Relaxed structures: Sn3PO4F3

In Sn3PO4F3, one O atom in 12 (1-fold site) was replaced by H, N or S. All runs used one cell of 33 atoms, in which the atoms and the lattice relaxed.

Sn3PO4F3 (P1), relaxed in HSE06:
33
Lattice="-6.1104 -3.5276 3.126 -0.0002 7.0556 3.1261 -6.1099 3.5275 -7.8141" pbc="T T T"
P -6.11 3.527 -7.022
O -6.11 3.527 -5.472
F -8.203 1.39 -4.913
F -6.914 6.409 -4.913
Sn -8.212 4.809 -4.634
O -10.855 0.522 -4.367
O -6.34 9.14 -4.367
F -9.323 6.311 -3.35
O -6.34 2.084 -2.804
O -4.745 4.05 -2.804
O -7.245 4.449 -2.804
P -6.11 3.528 -2.334
F -9.323 -0.744 -1.787
Sn -10.06 1.18 -1.509
Sn -2.102 1.282 -1.509
Sn -6.169 8.122 -1.509
O -6.11 3.527 -0.784
F -8.203 1.391 -0.224
F -3.213 2.784 -0.224
F -6.915 6.409 -0.224
Sn -6.169 1.067 0.054
Sn -3.95 4.708 0.054
Sn -8.213 4.809 0.054
O -1.135 0.921 0.322
F -6.915 -0.646 1.339
F -2.093 4.918 1.338
O -6.341 2.085 1.885
O -4.745 4.05 1.885
O -7.245 4.449 1.885
P -6.11 3.528 2.355
O -6.11 3.528 3.905
Sn -6.169 1.067 4.743
Sn -3.95 4.708 4.743

Sn3PO4F3 (started in P1), relaxed in PBEsol:
{"group": "R3", "cell": {"a": 11.888, "c": 4.623}, "sites": [["F", "9b", 0.1371, 0.3997, 0.0474], ["O", "3a", 0, 0, 0.4874], ["O", "9b", 0.0684, 0.1435, 0.9236], ["P", "3a", 0, 0, 0.8275], ["Sn", "9b", 0.0972, 0.5516, 0.0025]]}

Sn3PO4F3 (started in P1), relaxed in r2SCAN:
{"group": "R3", "cell": {"a": 11.956, "c": 4.641}, "sites": [["F", "9b", 0.0633, 0.4648, 0.2854], ["O", "3a", 0, 0, 0.5057], ["O", "9b", 0.1405, 0.0556, 0.0709], ["P", "3a", 0, 0, 0.1704], ["Sn", "9b", 0.2141, 0.7846, 0.3399]]}

Sn3PO4F3 (started in P1), relaxed in r2SCAN+rVV10:
{"group": "R3", "cell": {"a": 11.726, "c": 4.593}, "sites": [["F", "9b", 0.1328, 0.3992, 0.0463], ["O", "3a", 0, 0, 0.4894], ["O", "9b", 0.0644, 0.1442, 0.9273], ["P", "3a", 0, 0, 0.8286], ["Sn", "9b", 0.0924, 0.5517, 0.9989]]}

Sn3PO4F3 (started in P1), relaxed in HSE12:
{"group": "R3", "cell": {"a": 12.159, "c": 4.675}, "sites": [["F", "9b", 0.0612, 0.4639, 0.285], ["O", "3a", 0, 0, 0.4993], ["O", "9b", 0.1366, 0.0491, 0.0678], ["P", "3a", 0, 0, 0.1689], ["Sn", "9b", 0.2125, 0.4331, 0.346]]}

H substituting for O (1-fold site) in Sn3PO4F3 (P1), 1 in 12, spin-polarized, relaxed in HSE06:
33
Lattice="-6.0272 -3.6341 3.4424 0.0501 6.9907 3.2416 -5.9448 3.6259 -8.4806" pbc="T T T"
P -6.143 3.616 -7.324
O -6.206 3.613 -5.781
F -6.699 6.524 -5.267
F -8.24 1.505 -4.902
Sn -8.075 4.945 -4.916
O -6.536 9.227 -4.606
O -10.71 0.269 -4.3
F -9.101 6.515 -3.519
O -4.564 4.175 -3.175
O -7.07 4.586 -3.123
O -6.168 2.233 -2.977
P -5.915 3.706 -2.619
F -9.158 -0.865 -1.863
Sn -9.796 1.084 -1.6
Sn -6.137 8.159 -1.536
Sn -1.799 1.06 -1.424
O -5.863 3.857 -1.082
F -3.129 2.642 -0.572
F -7.94 1.307 -0.413
Sn -3.687 4.625 -0.268
F -6.77 6.487 -0.166
Sn -6.013 0.577 -0.131
Sn -7.96 4.763 -0.146
O -1.141 1.087 0.627
F -1.812 4.753 1.248
F -6.902 -0.747 1.297
O -5.87 1.86 1.492
O -4.522 4.022 1.556
O -7.055 4.118 1.635
P -5.802 3.307 1.96
Sn 0.019 4.587 2.137
Sn -4.209 -2.415 2.359
H -5.766 3.237 3.36

H substituting for O (1-fold site) in Sn3PO4F3 (P1), 1 in 12, spin-polarized, relaxed in PBEsol:
33
Lattice="-5.8413 -3.4335 3.2942 0.021 6.7938 3.2525 -5.8269 3.4202 -8.2354" pbc="T T T"
P -5.988 3.407 -7.123
O -6.013 3.413 -5.559
F -6.425 6.192 -5.107
F -8.031 1.535 -4.814
Sn -7.963 4.738 -4.823
O -10.358 0.231 -4.256
O -6.443 8.806 -4.349
F -8.815 6.374 -3.492
O -4.556 4.234 -3.005
O -5.879 2.05 -2.869
O -7.119 4.282 -2.94
P -5.838 3.55 -2.482
F -9.045 -0.896 -1.723
Sn -9.573 1.135 -1.644
Sn -5.942 7.845 -1.48
Sn -1.861 0.992 -1.442
O -5.797 3.636 -0.921
F -3.131 2.584 -0.58
F -7.739 1.418 -0.376
Sn -5.756 0.74 -0.266
Sn -3.644 4.608 -0.242
Sn -7.912 4.534 -0.028
F -6.692 6.25 -0.046
O -1.102 1.105 0.604
F -6.655 -0.754 1.1
F -1.757 4.581 1.142
O -5.55 1.778 1.56
O -4.453 4.109 1.65
O -7.011 3.895 1.776
P -5.648 3.23 2.05
Sn -4.025 -2.162 2.168
H -5.581 3.153 3.474
Sn -5.743 1.099 5.351

H substituting for O (1-fold site) in Sn3PO4F3 (P1), 1 in 12, spin-polarized, relaxed in r2SCAN:
33
Lattice="-5.8571 -3.4893 3.3459 0.033 6.8134 3.2299 -5.8059 3.477 -8.298" pbc="T T T"
P -5.989 3.456 -7.182
O -6.031 3.447 -5.635
F -6.432 6.255 -5.128
F -8.024 1.516 -4.801
Sn -7.959 4.815 -4.847
O -6.46 8.907 -4.476
O -10.377 0.196 -4.271
F -8.756 6.46 -3.502
O -4.506 4.206 -3.075
O -7.05 4.37 -3.022
O -5.916 2.109 -2.884
Sn -11.556 4.468 -2.863
P -5.81 3.606 -2.526
F -8.965 -0.851 -1.719
Sn -9.54 1.143 -1.617
Sn -5.94 7.887 -1.478
Sn -1.86 0.995 -1.417
O -5.774 3.752 -0.984
F -3.158 2.557 -0.555
F -7.715 1.386 -0.396
Sn -5.806 0.576 -0.208
Sn -3.575 4.584 -0.245
Sn -7.876 4.586 -0.055
F -6.697 6.317 -0.061
O -1.086 1.118 0.6
F -1.714 4.468 1.149
F -6.818 -0.702 1.214
O -5.606 1.777 1.481
O -4.396 4.03 1.607
O -6.937 3.959 1.717
P -5.627 3.214 1.993
Sn -4.056 -2.21 2.257
H -5.568 3.106 3.391

H substituting for O (1-fold site) in Sn3PO4F3 (P1), 1 in 12, spin-polarized, relaxed in r2SCAN+rVV10:
33
Lattice="-5.7231 -3.4333 3.2851 0.0366 6.6964 3.1713 -5.6529 3.4049 -8.1289" pbc="T T T"
P -5.853 3.351 -7.057
O -5.88 3.32 -5.509
F -6.212 6.061 -5.019
Sn -7.843 4.711 -4.796
F -7.838 1.533 -4.666
O -6.328 8.694 -4.425
O -10.112 0.143 -4.219
F -8.517 6.428 -3.501
O -4.448 4.282 -2.998
O -7.002 4.225 -2.948
O -5.676 2.076 -2.766
Sn -11.16 4.29 -2.788
P -5.699 3.586 -2.446
Sn -9.297 1.127 -1.609
F -8.814 -0.893 -1.523
Sn -1.854 0.968 -1.463
Sn -5.764 7.719 -1.414
O -5.676 3.774 -0.906
F -3.157 2.514 -0.595
F -7.483 1.426 -0.405
Sn -5.606 0.519 -0.276
Sn -3.44 4.564 -0.245
Sn -7.737 4.456 0.024
F -6.638 6.247 0.065
O -1.105 1.094 0.587
F -1.547 4.301 1.017
F -6.744 -0.641 1.154
O -5.347 1.712 1.415
O -4.219 4.001 1.633
O -6.753 3.832 1.778
P -5.413 3.117 1.992
Sn -3.992 -2.086 2.187
H -5.332 2.951 3.384

H substituting for O (1-fold site) in Sn3PO4F3 (P1), 1 in 12, spin-polarized, relaxed in HSE12:
33
Lattice="-5.996 -3.6411 3.4467 0.0607 6.9598 3.2178 -5.8981 3.6251 -8.4714" pbc="T T T"
P -6.099 3.611 -7.315
Sn -5.871 8.144 -6.328
O -6.163 3.605 -5.778
F -6.678 6.493 -5.257
F -8.17 1.485 -4.882
Sn -8.037 4.903 -4.906
O -6.483 9.198 -4.628
O -10.641 0.256 -4.29
F -9.045 6.487 -3.526
O -4.515 4.153 -3.184
O -7.015 4.563 -3.129
O -6.113 2.216 -2.975
P -5.861 3.688 -2.622
F -9.092 -0.859 -1.867
Sn -9.731 1.081 -1.59
Sn -6.071 8.104 -1.544
Sn -1.777 1.07 -1.423
O -5.81 3.845 -1.09
F -3.094 2.648 -0.573
F -7.874 1.287 -0.43
Sn -3.651 4.624 -0.267
Sn -7.914 4.737 -0.159
F -6.719 6.453 -0.181
Sn -5.959 0.55 -0.131
O -1.137 1.084 0.628
F -1.785 4.719 1.239
F -6.878 -0.73 1.301
O -5.817 1.849 1.468
O -4.485 4.012 1.545
O -7.008 4.096 1.612
P -5.759 3.29 1.942
Sn -4.201 -2.415 2.371
H -5.728 3.215 3.338

N substituting for O (1-fold site) in Sn3PO4F3 (P1), 1 in 12, spin-polarized, relaxed in HSE06:
33
Lattice="-6.0798 -3.5388 3.2089 -0.038 7.0743 3.1343 -5.9628 3.548 -7.7898" pbc="T T T"
P -6.019 3.581 -6.947
O -6.072 3.599 -5.402
F -8.246 1.537 -5.087
F -6.832 6.46 -4.842
Sn -8.048 4.834 -4.648
O -6.06 9.202 -4.29
O -10.771 0.728 -4.158
F -9.246 6.286 -3.06
O -6.375 2.004 -2.81
O -7.169 4.408 -2.771
O -4.691 3.897 -2.723
P -6.091 3.428 -2.298
F -9.327 -0.863 -1.744
Sn -1.847 1.342 -1.646
Sn -6.264 8.091 -1.527
Sn -9.922 1.093 -1.29
O -6.134 3.385 -0.748
F -7.112 6.423 -0.324
F -3.003 2.975 -0.19
F -8.039 1.106 -0.055
Sn -5.965 1.137 0.147
Sn -8.21 4.73 0.145
Sn -3.833 4.793 0.096
O -1.257 0.818 0.322
F -2.083 5.196 1.36
F -6.474 -0.676 1.578
O -6.287 2.183 1.948
O -4.578 4.062 1.938
O -7.05 4.591 1.898
P -5.972 3.617 2.411
N -5.997 3.618 4.057
Sn -6.098 1.26 4.764
Sn -4.225 4.505 4.842

N substituting for O (1-fold site) in Sn3PO4F3 (P1), 1 in 12, spin-polarized, relaxed in PBEsol:
33
Lattice="-5.8954 -3.4606 3.1752 -0.0164 6.9048 3.1248 -5.7389 3.4118 -7.6899" pbc="T T T"
P -5.798 3.415 -6.835
O -5.838 3.437 -5.27
F -7.956 1.613 -4.959
F -6.419 6.198 -4.77
Sn -7.852 4.717 -4.615
O -5.697 8.851 -4.158
O -10.419 0.758 -4.068
F -8.828 6.222 -3.055
O -5.965 1.87 -2.7
O -4.54 4.001 -2.653
O -7.095 4.165 -2.69
P -5.874 3.344 -2.238
F -9.096 -0.907 -1.705
Sn -1.864 1.216 -1.658
Sn -5.947 7.867 -1.508
Sn -9.597 1.119 -1.349
O -5.9 3.319 -0.663
F -6.817 6.19 -0.258
F -3.067 2.787 -0.147
F -7.731 1.092 -0.039
Sn -3.727 4.714 0.035
Sn -5.636 1.058 0.073
Sn -8.035 4.534 0.074
O -1.343 0.683 0.354
F -1.931 4.971 1.315
F -6.212 -0.756 1.593
O -7.048 4.241 1.932
O -5.809 2.003 1.963
O -4.49 4.207 1.97
P -5.786 3.484 2.415
N -5.819 3.481 4.071
Sn -5.748 1.169 4.708
Sn -4.121 4.577 4.789

N substituting for O (1-fold site) in Sn3PO4F3 (P1), 1 in 12, spin-polarized, relaxed in r2SCAN:
33
Lattice="-5.9206 -3.4782 3.2001 -0.0226 6.914 3.1101 -5.7539 3.4479 -7.7119" pbc="T T T"
P -5.835 3.516 -6.866
O -5.877 3.569 -5.317
F -7.952 1.56 -4.999
F -6.68 6.343 -4.72
Sn -7.893 4.695 -4.549
O -5.775 8.963 -4.196
O -10.466 0.79 -4.1
F -8.912 6.122 -2.921
O -6.036 1.875 -2.765
O -4.47 3.881 -2.693
O -6.982 4.232 -2.698
P -5.833 3.314 -2.261
F -9.166 -0.922 -1.764
Sn -1.867 1.348 -1.652
Sn -5.989 7.817 -1.528
Sn -9.592 1.087 -1.317
O -5.847 3.27 -0.702
F -7.005 6.269 -0.355
F -2.729 3.051 -0.254
F -7.679 0.845 -0.178
Sn -8.023 4.541 0.144
Sn -3.758 4.749 0.138
Sn -5.655 1.036 0.199
O -1.332 0.767 0.315
F -2.06 5.14 1.475
F -6.189 -0.73 1.621
O -6.28 2.073 1.927
O -4.393 3.774 1.903
O -6.801 4.549 1.864
P -5.826 3.474 2.396
N -5.844 3.488 4.036
Sn -5.938 1.156 4.78
Sn -4.099 4.471 4.792

N substituting for O (1-fold site) in Sn3PO4F3 (P1), 1 in 12, spin-polarized, relaxed in r2SCAN+rVV10:
33
Lattice="-5.7838 -3.4325 3.1795 -0.0083 6.7699 3.0572 -5.6057 3.393 -7.6452" pbc="T T T"
P -5.704 3.507 -6.795
O -5.745 3.598 -5.249
F -7.712 1.569 -4.945
F -6.596 6.26 -4.587
Sn -7.776 4.574 -4.501
O -10.225 0.865 -4.056
O -5.569 8.804 -4.142
O -5.713 1.78 -2.774
F -8.713 5.955 -2.797
O -4.345 3.933 -2.68
O -6.884 4.035 -2.662
P -5.644 3.226 -2.261
F -9.02 -0.933 -1.77
Sn -1.869 1.346 -1.666
Sn -5.766 7.563 -1.59
Sn -9.329 1.114 -1.354
O -5.642 3.168 -0.699
F -6.883 6.121 -0.397
F -7.406 0.702 -0.277
F -2.558 3.112 -0.316
Sn -7.873 4.385 0.116
Sn -3.703 4.717 0.146
Sn -5.414 0.969 0.181
O -1.375 0.75 0.307
F -2.044 5.099 1.527
F -5.957 -0.77 1.616
O -6.617 4.467 1.819
O -6.194 1.971 1.871
O -4.248 3.594 1.854
P -5.691 3.349 2.354
N -5.708 3.362 3.989
Sn -3.982 4.395 4.717
Sn -5.804 1.077 4.752

N substituting for O (1-fold site) in Sn3PO4F3 (P1), 1 in 12, spin-polarized, relaxed in HSE12:
33
Lattice="-6.0469 -3.5224 3.2025 -0.0366 7.0384 3.1269 -5.9221 3.526 -7.7646" pbc="T T T"
P -5.983 3.563 -6.923
O -6.036 3.585 -5.383
F -8.19 1.525 -5.062
F -6.804 6.426 -4.825
Sn -8.013 4.799 -4.622
O -6.018 9.151 -4.272
O -10.709 0.727 -4.145
F -9.173 6.255 -3.04
O -6.318 1.982 -2.801
O -7.125 4.373 -2.761
O -4.653 3.883 -2.717
P -6.044 3.402 -2.288
F -9.279 -0.856 -1.746
Sn -1.85 1.342 -1.638
Sn -6.216 8.031 -1.514
Sn -9.859 1.099 -1.282
O -6.082 3.359 -0.742
F -7.093 6.388 -0.326
F -2.958 2.982 -0.206
F -7.974 1.07 -0.072
Sn -3.812 4.78 0.106
Sn -5.91 1.123 0.165
Sn -8.174 4.699 0.163
O -1.26 0.813 0.317
F -2.069 5.166 1.371
F -6.438 -0.675 1.581
O -6.284 2.172 1.945
O -4.542 4.009 1.926
O -6.995 4.585 1.892
P -5.939 3.595 2.409
N -5.959 3.601 4.049
Sn -6.063 1.239 4.764
Sn -4.2 4.488 4.834

S substituting for O (1-fold site) in Sn3PO4F3 (P1), 1 in 12, relaxed in HSE06:
33
Lattice="-6.09 -3.3864 3.2174 -0.1404 7.2019 3.4202 -6.1584 3.498 -8.0606" pbc="T T T"
P -6.088 3.501 -7.206
O -5.98 3.467 -5.66
F -8.071 1.276 -5.018
F -6.953 6.424 -4.697
O -10.825 0.629 -4.529
Sn -8.329 4.923 -4.417
O -6.501 9.267 -4.268
F -9.353 6.438 -3.205
O -4.768 4.085 -3.011
O -6.324 2.094 -2.937
O -7.256 4.426 -2.69
P -6.053 3.508 -2.4
F -9.135 -0.373 -1.951
Sn -10.169 1.453 -1.612
Sn -6.152 8.335 -1.344
Sn -2.369 1.292 -1.167
O -5.853 3.404 -0.876
F -8.329 1.853 -0.331
F -6.866 6.526 -0.154
Sn -3.915 4.627 0.042
Sn -6.4 1.201 0.067
Sn -8.541 5.343 0.071
F -3.373 2.624 0.329
O -1.071 0.952 0.467
F -7.537 -0.312 1.562
F -2.243 4.788 1.702
O -6.38 2.324 1.847
O -7.641 4.516 1.759
O -5.099 4.52 1.759
P -6.367 3.806 2.2
S -6.337 3.908 4.256
Sn -3.883 4.941 5.15
Sn -6.289 1.286 5.19

S substituting for O (1-fold site) in Sn3PO4F3 (P1), 1 in 12, relaxed in PBEsol:
33
Lattice="-5.9022 -3.1911 3.0668 -0.1403 6.8244 3.2914 -6.2621 3.4601 -8.064" pbc="T T T"
P -6.199 3.551 -7.195
O -6.112 3.515 -5.623
F -8.012 1.305 -5.043
F -6.932 6.201 -4.782
Sn -8.261 4.606 -4.66
O -10.775 0.983 -4.632
O -6.514 8.912 -4.377
F -9.412 6.136 -3.373
O -4.808 4.192 -3.058
O -6.039 1.944 -3.033
O -7.347 4.122 -2.802
P -6.006 3.396 -2.506
F -9.084 -0.203 -2.2
Sn -10.018 1.674 -1.861
Sn -6.058 7.914 -1.664
Sn -2.511 1.079 -1.148
O -5.82 3.302 -0.96
F -8.226 1.989 -0.514
F -6.71 6.144 -0.485
Sn -8.443 5.013 -0.208
Sn -6.342 1.151 -0.087
Sn -3.804 4.427 -0.143
F -3.542 2.37 0.342
O -1.165 0.967 0.525
F -7.745 -0.2 1.397
O -7.607 4.386 1.628
O -5.041 4.507 1.572
F -2.203 4.523 1.59
O -6.253 2.227 1.745
P -6.276 3.737 2.04
S -6.17 3.893 4.102
Sn -6.033 1.231 4.855
Sn -3.619 4.727 4.874

S substituting for O (1-fold site) in Sn3PO4F3 (P1), 1 in 12, relaxed in r2SCAN:
33
Lattice="-5.9378 -3.2407 3.1507 -0.1462 6.9152 3.3561 -6.1124 3.4185 -8.0231" pbc="T T T"
P -6.027 3.458 -7.163
O -5.918 3.421 -5.61
F -6.879 6.2 -4.712
O -10.624 0.768 -4.548
Sn -8.234 4.668 -4.486
O -6.414 8.928 -4.288
F -9.283 6.193 -3.301
O -6.169 1.964 -2.961
O -4.689 4.026 -3.033
O -7.197 4.257 -2.703
P -5.948 3.39 -2.425
F -8.904 -0.206 -2.044
Sn -9.963 1.588 -1.689
F -8.035 8.073 -1.684
Sn -5.966 7.96 -1.448
Sn -2.463 1.166 -1.114
O -5.733 3.287 -0.899
F -8.173 1.929 -0.369
F -6.659 6.197 -0.277
Sn -8.433 5.146 -0.064
Sn -6.312 1.095 0.037
Sn -3.82 4.511 -0.022
F -3.393 2.489 0.394
O -1.089 0.963 0.493
F -7.616 -0.219 1.512
O -7.588 4.357 1.677
O -5.039 4.485 1.675
F -2.231 4.594 1.707
O -6.224 2.224 1.812
P -6.275 3.719 2.124
S -6.224 3.868 4.18
Sn -6.114 1.214 5.029
Sn -3.711 4.808 5.005

S substituting for O (1-fold site) in Sn3PO4F3 (P1), 1 in 12, relaxed in r2SCAN+rVV10:
33
Lattice="-5.8329 -3.132 3.1067 -0.1496 6.6911 3.3056 -6.0523 3.3414 -7.9625" pbc="T T T"
P -5.93 3.407 -7.109
O -5.809 3.36 -5.555
F -6.814 6.001 -4.664
O -10.452 0.893 -4.537
Sn -8.161 4.455 -4.491
O -6.258 8.647 -4.286
F -9.229 5.976 -3.314
O -5.967 1.856 -2.979
O -4.64 4.03 -3.016
O -7.155 4.063 -2.681
P -5.843 3.285 -2.426
F -8.725 -0.076 -2.074
F -7.878 7.802 -1.757
Sn -9.822 1.689 -1.722
Sn -5.805 7.659 -1.534
Sn -2.531 1.052 -1.057
O -5.606 3.167 -0.903
F -8.048 1.984 -0.383
F -6.521 5.938 -0.366
Sn -8.363 4.999 -0.138
Sn -6.256 1.006 0.023
Sn -3.761 4.411 -0.044
O -1.098 0.939 0.516
F -3.378 2.387 0.465
F -7.672 -0.193 1.466
O -7.546 4.232 1.633
O -4.999 4.423 1.641
O -6.133 2.133 1.798
F -2.225 4.456 1.754
P -6.218 3.633 2.086
S -6.158 3.807 4.138
Sn -6.002 1.14 4.906
Sn -3.608 4.696 4.873

S substituting for O (1-fold site) in Sn3PO4F3 (P1), 1 in 12, relaxed in HSE12:
33
Lattice="-6.0587 -3.3585 3.2105 -0.147 7.1581 3.4153 -6.127 3.4766 -8.0358" pbc="T T T"
P -6.052 3.482 -7.184
O -5.939 3.448 -5.643
F -8.019 1.274 -5.009
F -6.931 6.382 -4.677
O -10.763 0.636 -4.519
Sn -8.309 4.893 -4.387
O -6.473 9.208 -4.252
F -9.308 6.416 -3.189
O -4.749 4.075 -3.005
O -6.288 2.081 -2.928
O -7.23 4.4 -2.673
P -6.023 3.491 -2.389
F -9.087 -0.356 -1.942
Sn -10.115 1.466 -1.604
Sn -6.116 8.277 -1.328
Sn -2.374 1.275 -1.152
O -5.816 3.387 -0.87
F -8.279 1.84 -0.327
F -6.854 6.486 -0.151
Sn -3.897 4.613 0.047
Sn -6.364 1.179 0.081
Sn -8.526 5.311 0.081
F -3.353 2.616 0.331
O -1.064 0.951 0.464
F -7.516 -0.306 1.556
F -2.232 4.75 1.705
O -6.353 2.308 1.846
O -7.613 4.492 1.754
O -5.077 4.497 1.755
P -6.343 3.787 2.199
S -6.313 3.893 4.248
Sn -3.863 4.936 5.141
Sn -6.254 1.274 5.186
